Cubic ZrZnCoAl from first principles

This crystal was modelled from ZrIrCuAl (F-43m) by replacing Cu by Co, then replacing Ir by Zn.

How was it computed?
We optimised the atoms and lattice with plane-wave r2SCAN in our DFT code, keeping the symmetry. We then ran PBEsol+SOC (VASP) on the result. For comparison we relaxed it with the hybrid HSE06 (our DFT code) and PBEsol (our DFT code).

Computing times, on virtual CPUs of a shared AMD EPYC server
Method | k-points | One run
r2SCAN (our DFT code) | 11×11×11 | 42 s on 1 CPU
PBEsol (our DFT code) | 11×11×11 | 28 s on 1 CPU
PBEsol+SOC (VASP) | 11×11×11 | not given
r2SCAN (our DFT code, second run) | 11×11×11 | 24 s on 1 CPU
HSE06 (our DFT code) | 10×10×10 | 40 s on 6 CPUs
HISS (our DFT code) | 10×10×10 | 36 s on 6 CPUs
RPA@PBEsol (VASP) | n/a | not given
PBEsol+DMFT (w2dynamics) | 16×16×16 | not given
One run is the wall time to compute the 4-atom cell from scratch, at fixed geometry with those k-points, plus any analysis of its bands, orbitals and charges, which differs between methods. The RPA's time for a cell covers about twenty starts of its program, on the primitive cell and several k-meshes, which count as one run. DMFT's k-points and times are for primitive cells, which can have fewer atoms, and one run covers its bands and all the iterations of its loop.

The properties listed below are for a state with no moment on Co.

Where are the atoms?
The crystal is cubic (F-43m). Its primitive cell in POSCAR format:
ZrZnCoAl
1.0
-2.1827 -2.1827 3.0868
0 -4.3653 0
2.1827 -2.1827 3.0868
Al Co Zr Zn
1 1 1 1
Direct
0.5 0.5 0.5
0.25 0.25 0.25
0 0 0
0.75 0.75 0.75

What does the calculation predict?
Property | r2SCAN | HSE06 | PBEsol | PBEsol+SOC
Band gap (eV) | 0.09 | 0.30 | 0.00 | 0.00
Formation energy (eV/atom) | −0.364 | −0.254 | −0.412 | n/a
Volume per atom (Å³) | 14.71 | 14.65 | 14.50 | n/a
Bulk modulus (GPa) | n/a | 149 | 149 | n/a
Harmonic-mean electron mass (m_e) | n/a | 1.169 | n/a | n/a
Harmonic-mean hole mass (m_e) | n/a | 0.77 | n/a | n/a
Shear modulus (GPa) | n/a | 54 | 50 | n/a
Debye temperature from elasticity (K) | n/a | 381 | 369 | n/a
Highest TO phonon at Γ (cm⁻¹) | 278 | 275 | 275 | n/a

VdW-DF2 in the program VASP disagrees on the volume per atom, giving 15.92 Å³. Dynamical mean-field theory (PBEsol+DMFT in w2dynamics; U = 7.3 eV and J = 0.88 eV on Co d) describes the paramagnet at 600 K. Such results depend on U and J. The paramagnet is a semimetal, or has a gap too narrow to survive at this temperature. It has no large unscreened d moment.

What is known of its stability?
At 0 K, r2SCAN finds no imaginary vibration at the zone centre. The RPA's numerical error is about 5 meV per atom in a crystal with a clear gap and 15 in one without (40 in a magnetic metal), or at times three times that, so it doesn't resolve smaller differences. Its formation energies count from magnetic elements whose own energies can be 0.1 to 0.2 eV per atom off. In RPA@PBEsol (VASP), at the r2SCAN geometry and so with some strain energy, this crystal's formation energy from the elements is −0.372 eV/atom.